Relaxed structures: Rb2KBr3

In Rb2KBr3, every Br atom was replaced by Cl or I. Each began in the structure of Rb2KBr3, and the atoms and the lattice relaxed within its symmetry.

Rb2KBr3 (P-3m1), relaxed in HSE06 (VASP):
{"group": "P-3m1", "cell": {"a": 4.86, "c": 11.911}, "sites": [["Br", "1b", 0, 0, 0.5], ["Br", "2d", "1/3", "2/3", 0.8433], ["K", "1a", 0, 0, 0], ["Rb", "2d", "1/3", "2/3", 0.3284]]}

Rb2KBr3 (P-3m1), relaxed in PBEsol (VASP):
{"group": "P-3m1", "cell": {"a": 4.771, "c": 11.705}, "sites": [["Br", "1b", 0, 0, 0.5], ["Br", "2d", "1/3", "2/3", 0.8435], ["K", "1a", 0, 0, 0], ["Rb", "2d", "1/3", "2/3", 0.3283]]}

Rb2KBr3 (P-3m1), relaxed in r2SCAN (VASP):
{"group": "P-3m1", "cell": {"a": 4.818, "c": 11.834}, "sites": [["Br", "1b", 0, 0, 0.5], ["Br", "2d", "1/3", "2/3", 0.8443], ["K", "1a", 0, 0, 0], ["Rb", "2d", "1/3", "2/3", 0.3279]]}

Rb2KBr3 (P-3m1), relaxed in WC (GPAW):
{"group": "P-3m1", "cell": {"a": 4.784, "c": 11.736}, "sites": [["Br", "1b", 0, 0, 0.5], ["Br", "2d", "1/3", "2/3", 0.8435], ["K", "1a", 0, 0, 0], ["Rb", "2d", "1/3", "2/3", 0.3283]]}

Rb2KCl3 (P-3m1), relaxed in PBEsol (VASP):
{"group": "P-3m1", "cell": {"a": 4.554, "c": 11.176}, "sites": [["Cl", "1b", 0, 0, 0.5], ["Cl", "2d", "1/3", "2/3", 0.8439], ["K", "1a", 0, 0, 0], ["Rb", "2d", "1/3", "2/3", 0.3281]]}

Rb2KCl3 (P-3m1), relaxed in r2SCAN (VASP):
{"group": "P-3m1", "cell": {"a": 4.593, "c": 11.289}, "sites": [["Cl", "1b", 0, 0, 0.5], ["Cl", "2d", "1/3", "2/3", 0.8449], ["K", "1a", 0, 0, 0], ["Rb", "2d", "1/3", "2/3", 0.3276]]}

Rb2KCl3 (P-3m1), relaxed in WC (GPAW):
{"group": "P-3m1", "cell": {"a": 4.564, "c": 11.201}, "sites": [["Cl", "1b", 0, 0, 0.5], ["Cl", "2d", "1/3", "2/3", 0.8439], ["K", "1a", 0, 0, 0], ["Rb", "2d", "1/3", "2/3", 0.3281]]}

Rb2KI3 (P-3m1), relaxed in PBEsol (VASP):
{"group": "P-3m1", "cell": {"a": 5.091, "c": 12.489}, "sites": [["I", "1b", 0, 0, 0.5], ["I", "2d", "1/3", "2/3", 0.8431], ["K", "1a", 0, 0, 0], ["Rb", "2d", "1/3", "2/3", 0.3285]]}

Rb2KI3 (P-3m1), relaxed in r2SCAN (VASP):
{"group": "P-3m1", "cell": {"a": 5.158, "c": 12.665}, "sites": [["I", "1b", 0, 0, 0.5], ["I", "2d", "1/3", "2/3", 0.8435], ["K", "1a", 0, 0, 0], ["Rb", "2d", "1/3", "2/3", 0.3284]]}

Rb2KI3 (P-3m1), relaxed in WC (GPAW):
{"group": "P-3m1", "cell": {"a": 5.103, "c": 12.518}, "sites": [["I", "1b", 0, 0, 0.5], ["I", "2d", "1/3", "2/3", 0.8432], ["K", "1a", 0, 0, 0], ["Rb", "2d", "1/3", "2/3", 0.3285]]}

Rb2KCl3 (P-3m1), held on the lattice of Rb2KBr3, relaxed in HSE06 (VASP):
{"group": "P-3m1", "cell": {"a": 4.86, "c": 11.911}, "sites": [["Cl", "1b", 0, 0, 0.5], ["Cl", "2d", "1/3", "2/3", 0.8419], ["K", "1a", 0, 0, 0], ["Rb", "2d", "1/3", "2/3", 0.329]]}

Rb2KCl3 (P-3m1), held on the lattice of Rb2KBr3, relaxed in PBEsol (VASP):
{"group": "P-3m1", "cell": {"a": 4.771, "c": 11.705}, "sites": [["Cl", "1b", 0, 0, 0.5], ["Cl", "2d", "1/3", "2/3", 0.8417], ["K", "1a", 0, 0, 0], ["Rb", "2d", "1/3", "2/3", 0.3291]]}

Rb2KCl3 (P-3m1), held on the lattice of Rb2KBr3, relaxed in r2SCAN (VASP):
{"group": "P-3m1", "cell": {"a": 4.818, "c": 11.834}, "sites": [["Cl", "1b", 0, 0, 0.5], ["Cl", "2d", "1/3", "2/3", 0.8431], ["K", "1a", 0, 0, 0], ["Rb", "2d", "1/3", "2/3", 0.3284]]}

Rb2KCl3 (P-3m1), held on the lattice of Rb2KBr3, relaxed in WC (GPAW):
{"group": "P-3m1", "cell": {"a": 4.783, "c": 11.735}, "sites": [["Cl", "1b", 0, 0, 0.5], ["Cl", "2d", "1/3", "2/3", 0.8417], ["K", "1a", 0, 0, 0], ["Rb", "2d", "1/3", "2/3", 0.3292]]}
